Relaxed structures: La3Pd8Cu

One point defect at a time was put into La3Pd8Cu: Pd vacancy (site 1 of 4); La vacancy (next to 4 La and 12 Pd); La vacancy (next to 1 Cu, 3 La and 12 Pd). The perfect cell has 36 atoms. Its lattice was held, and the atoms relaxed.

La3Pd8Cu (Cm), relaxed in r2SCAN:
{"group": "Cm", "cell": {"a": 9.436, "b": 5.448, "c": 9.491, "beta": 109.35}, "sites": [["Cu", "2a", 0.1532, 0.5, 0.9617], ["La", "2a", 0.0269, 0.5, 0.5803], ["La", "2a", 0.1314, 0, 0.3938], ["La", "2a", 0.4993, 0.5, 0.9987], ["Pd", "2a", 0.0715, 0.5, 0.214], ["Pd", "2a", 0.0735, 0, 0.7154], ["Pd", "2a", 0.3215, 0, 0.9633], ["Pd", "2a", 0.3222, 0.5, 0.4652], ["Pd", "4b", 0.3207, 0.2506, 0.2132], ["Pd", "4b", 0.321, 0.2476, 0.715]]}

La3Pd8Cu (Cm), relaxed in PBEsol:
{"group": "Cm", "cell": {"a": 9.33, "b": 5.386, "c": 9.366, "beta": 109.39}, "sites": [["Cu", "2a", 0.1502, 0.5, 0.9509], ["La", "2a", 0.0012, 0, 0.0037], ["La", "2a", 0.0245, 0.5, 0.5736], ["La", "2a", 0.1323, 0, 0.3968], ["Pd", "2a", 0.0719, 0.5, 0.2138], ["Pd", "2a", 0.0736, 0, 0.7174], ["Pd", "2a", 0.3217, 0, 0.9646], ["Pd", "2a", 0.3223, 0.5, 0.4663], ["Pd", "4b", 0.3209, 0.251, 0.2136], ["Pd", "4b", 0.3217, 0.2482, 0.7172]]}

A neutral Pd vacancy (site 1 of 4) in La3Pd8Cu (Cm), 36-atom cell, relaxed in r2SCAN:
35
Lattice="8.1718 -4.718 0 8.1718 4.718 0 -2.7239 1.5727 8.9544" pbc="T T T"
La 5.851 0.224 0.04
La 8.179 4.257 0.04
La 10.521 0.216 0.058
Pd 2.718 1.606 0.287
Pd 13.588 1.561 0.287
Cu 8.193 -2.199 0.44
Cu 3.277 -1.278 0.44
Cu 13.097 -1.271 0.477
Pd 5.431 -1.57 2.455
Pd 10.9 -1.572 2.498
Pd 1.351 0.8 2.455
Pd 4.077 0.798 2.467
Pd 12.259 0.782 2.498
Pd 14.967 0.788 2.467
Pd 6.829 0.818 2.623
Pd 9.491 0.811 2.592
Pd 8.154 3.113 2.623
La 8.156 -1.615 3.732
La 2.753 -1.538 3.732
La 5.405 3.17 3.808
Pd 5.387 -0.037 4.769
Pd 10.908 -0.007 4.781
Pd 0.002 0.071 4.769
La 5.44 -3.063 5.435
La 2.649 1.538 5.435
La 8.255 1.525 5.504
Pd 6.821 -0.773 7.017
Pd 5.461 1.58 6.991
Pd 4.114 3.916 7.01
Pd 6.81 3.917 6.991
Pd 9.528 3.915 7.017
Pd 4.094 -0.768 7.077
Pd 9.568 -0.806 7.056
Pd -0.012 1.556 7.077
Pd 10.93 1.553 7.056

A neutral Pd vacancy (site 1 of 4) in La3Pd8Cu (Cm), 36-atom cell, relaxed in PBEsol:
35
Lattice="8.0797 -4.6648 0 8.0797 4.6648 0 -2.6932 1.5549 8.8347" pbc="T T T"
La 10.45 0.187 0.01
Pd 13.459 1.546 0.284
Pd 2.697 1.566 0.284
Cu 8.074 -2.11 0.51
Cu 3.171 -1.272 0.51
Cu 12.99 -1.28 0.514
Pd 5.384 -1.556 2.433
Pd 1.346 0.78 2.433
Pd 4.04 0.779 2.445
Pd 14.811 0.777 2.445
Pd 10.781 -1.558 2.454
Pd 6.763 0.798 2.536
Pd 9.396 0.795 2.525
Pd 12.126 0.772 2.454
Pd 8.077 3.074 2.536
La 8.078 -1.586 3.75
La 2.719 -1.538 3.75
La 5.365 3.122 3.781
Pd 0.013 0.033 4.702
Pd 5.364 -0.027 4.702
Pd 10.786 -0.007 4.707
La 5.385 -3.058 5.33
La 2.648 1.53 5.33
La 8.132 1.525 5.392
Pd 5.387 1.567 6.908
Pd 4.051 3.881 6.934
Pd 6.723 3.881 6.908
Pd 4.044 -0.765 6.96
Pd 6.725 -0.767 6.95
Pd 9.439 -0.778 6.95
Pd -0.009 1.545 6.96
Pd 10.78 1.544 6.95
Pd 9.413 3.889 6.95
La 3.014 1.741 8.826
La 5.385 5.849 8.826

A neutral La vacancy (next to 4 La and 12 Pd) in La3Pd8Cu (Cm), 36-atom cell, relaxed in r2SCAN:
35
Lattice="8.1718 -4.718 0 8.1718 4.718 0 -2.7239 1.5727 8.9544" pbc="T T T"
Pd 8.186 1.587 0.231
Pd 13.488 1.537 0.298
Pd 2.709 1.621 0.306
Cu 10.957 2.988 0.582
Cu 4.949 3.127 0.828
Cu 8.539 -1.776 0.946
Pd 9.678 0.915 2.331
Pd 6.92 -3.598 2.508
Pd 5.105 -1.569 2.5
Pd 10.815 -1.521 2.458
Pd 6.878 0.712 2.454
Pd 4.14 0.962 2.522
Pd 8.126 3.201 2.453
Pd 12.435 0.57 2.552
Pd 1.416 0.822 2.554
La 5.765 2.995 4.039
La 10.582 2.979 4.019
La 8.18 -1.139 4.088
Pd 10.917 -0.022 4.741
Pd 5.35 -0.07 4.755
Pd -0.024 0.152 4.762
La 5.436 -3.139 5.337
La 2.706 1.579 5.339
Pd 6.732 -0.852 7.026
Pd 1.345 -0.751 6.983
Pd 9.565 -0.835 7.029
Pd 5.384 1.547 6.963
Pd 10.918 1.535 7.019
Pd 4.075 3.915 6.985
Pd 6.786 3.988 6.981
Pd 4.05 -0.8 7.061
Pd -0.005 1.551 7.128
La 8.111 1.575 8.483
La 2.783 1.517 8.931
La 13.51 1.536 8.929

A neutral La vacancy (next to 4 La and 12 Pd) in La3Pd8Cu (Cm), 36-atom cell, relaxed in PBEsol:
35
Lattice="8.0797 -4.6648 0 8.0797 4.6648 0 -2.6932 1.5549 8.8347" pbc="T T T"
Pd 8.084 1.559 0.238
Pd 13.383 1.529 0.298
Pd 2.689 1.597 0.296
Cu 10.81 2.993 0.68
Cu 8.36 -1.659 0.837
Cu 5.015 3.103 0.781
Pd 9.54 0.882 2.322
Pd 10.683 -1.523 2.429
Pd 6.782 0.689 2.417
Pd 8.012 3.151 2.417
Pd 6.817 -3.621 2.488
Pd 5.08 -1.561 2.475
Pd 12.252 0.581 2.483
Pd 1.387 0.785 2.491
Pd 4.075 0.921 2.489
La 8.085 -1.194 4.017
La 5.659 2.971 3.991
La 10.477 2.957 3.992
Pd 5.304 -0.058 4.696
Pd 10.802 -0.019 4.677
Pd -0.01 0.12 4.699
La 5.374 -3.103 5.259
La 2.682 1.561 5.261
Pd 6.669 -0.824 6.94
Pd 9.448 -0.806 6.925
Pd 1.331 -0.743 6.911
Pd 5.338 1.531 6.893
Pd 10.8 1.524 6.931
Pd 4.023 3.871 6.908
Pd 6.711 3.943 6.898
Pd 4.016 -0.782 6.972
Pd -0.002 1.544 7.004
La 8.046 1.57 8.41
La 2.722 1.516 8.784
La 13.398 1.534 8.783

A neutral La vacancy (next to 1 Cu, 3 La and 12 Pd) in La3Pd8Cu (Cm), 36-atom cell, relaxed in r2SCAN:
35
Lattice="8.1718 -4.718 0 8.1718 4.718 0 -2.7239 1.5727 8.9544" pbc="T T T"
Pd 8.196 1.559 0.243
Pd 5.58 -3.122 0.267
Pd 2.77 1.446 0.267
Cu 7.953 -1.258 0.445
Cu 10.513 3.177 0.445
Pd 9.627 0.733 2.331
Pd 5.592 -1.657 2.471
Pd 11.042 -1.635 2.485
Pd 1.507 0.704 2.471
Pd 6.904 0.722 2.454
Pd 12.385 0.69 2.485
Pd 8.274 3.096 2.454
Pd 15.07 0.675 2.567
Pd 4.226 0.765 2.567
Cu 5.579 3.069 2.608
La 8.269 -1.623 3.814
La 10.988 3.086 3.814
Pd 10.794 0.059 4.682
Pd 5.588 -0.226 4.781
Pd 0.266 -0.008 4.781
La 13.658 0.996 5.135
La 3.242 1.828 5.135
La 7.691 1.85 5.109
Pd 9.332 -0.684 6.82
Pd 10.706 1.696 6.82
Pd 3.961 -0.721 6.898
Pd -0.119 1.648 6.898
Pd 5.376 1.598 7.018
Pd 6.752 3.981 7.018
Pd 3.928 4.023 7.059
Pd 6.637 -0.772 7.237
Pd 1.263 -0.644 7.237
La 2.552 1.685 8.847
La 13.436 1.665 8.847
La 8.339 1.476 8.854

A neutral La vacancy (next to 1 Cu, 3 La and 12 Pd) in La3Pd8Cu (Cm), 36-atom cell, relaxed in PBEsol:
35
Lattice="8.0797 -4.6648 0 8.0797 4.6648 0 -2.6932 1.5549 8.8347" pbc="T T T"
Pd 5.405 -3.059 0.237
Pd 2.659 1.513 0.237
Pd 8.124 1.529 0.281
Cu 8.054 -1.519 0.481
Cu 10.729 3.114 0.481
Pd 5.404 -1.581 2.403
Pd 10.801 -1.563 2.429
Pd 1.378 0.775 2.403
Pd 9.424 0.779 2.414
Pd 12.141 0.757 2.429
Pd 4.06 0.778 2.453
Pd 6.73 0.782 2.453
Pd 14.822 0.76 2.453
Pd 8.074 3.111 2.453
Cu 5.395 3.105 2.631
La 8.096 -1.551 3.827
La 10.777 3.094 3.827
Pd 10.71 0.036 4.642
Pd 5.397 -0.146 4.668
Pd 0.132 0.064 4.668
La 13.491 1.047 5.07
La 3.145 1.788 5.07
La 7.612 1.825 5.074
Pd 9.352 -0.739 6.789
Pd 10.703 1.601 6.789
Pd 4.037 -0.794 6.883
Pd 6.678 -0.826 6.924
Pd 1.361 -0.706 6.924
Pd 0.013 1.565 6.883
Pd 4.003 3.909 6.931
Pd 5.386 1.516 6.982
Pd 6.767 3.908 6.982
La 8.217 1.476 8.711
La 13.36 1.546 8.717
La 2.648 1.651 8.717
